Relaxed structures: In2AlSb2As

Films of In2AlSb2As with (010) faces were cut to different thicknesses. Each has the bulk's composition, and bare surfaces. Indices refer to the conventional cell of the ordered crystal (Imm2). The in-plane lattice was held at the bulk's, and all atoms relaxed.

The (010) surface of In2AlSb2As (Imm2), 6.6 Å film, relaxed in PBEsol (VASP):
6
Lattice="4.4059 0 0 0 6.2229 0 0 0 17.237" pbc="T T F"
Sb 0 4.793 6.191
In 2.203 3.267 6.944
As 2.203 1.189 8.619
Al 0 6.026 8.619
In 2.203 3.267 10.293
Sb 0 4.793 11.046

The (010) surface of In2AlSb2As (Imm2), 13.3 Å film, relaxed in PBEsol (VASP):
12
Lattice="4.4059 0 0 0 6.2229 0 0 0 23.882" pbc="T T F"
Sb 0 4.831 6.208
In 2.203 3.425 7.15
Al 0 0.005 8.489
As 2.203 1.285 8.657
Sb 0 4.652 10.662
In 2.203 2.914 10.775
In 0 6.025 13.107
Sb 2.203 1.541 13.22
As 0 4.396 15.225
Al 2.203 3.117 15.393
In 0 0.314 16.732
Sb 2.203 1.72 17.674

The (010) surface of In2AlSb2As (Imm2), 19.9 Å film, relaxed in PBEsol (VASP):
18
Lattice="4.4059 0 0 0 6.2229 0 0 0 30.527" pbc="T T F"
Sb 0 4.867 6.217
In 2.203 3.454 7.143
Al 0 0.027 8.508
As 2.203 1.312 8.647
In 2.203 2.961 10.743
Sb 0 4.696 10.699
Sb 2.203 1.563 13.171
In 0 6.071 13.158
Al 2.203 3.2 15.264
As 0 4.461 15.264
Sb 2.203 1.563 17.356
In 0 6.071 17.369
In 2.203 2.961 19.784
Sb 0 4.696 19.828
As 2.203 1.312 21.88
Al 0 0.027 22.019
In 2.203 3.454 23.384
Sb 0 4.867 24.31
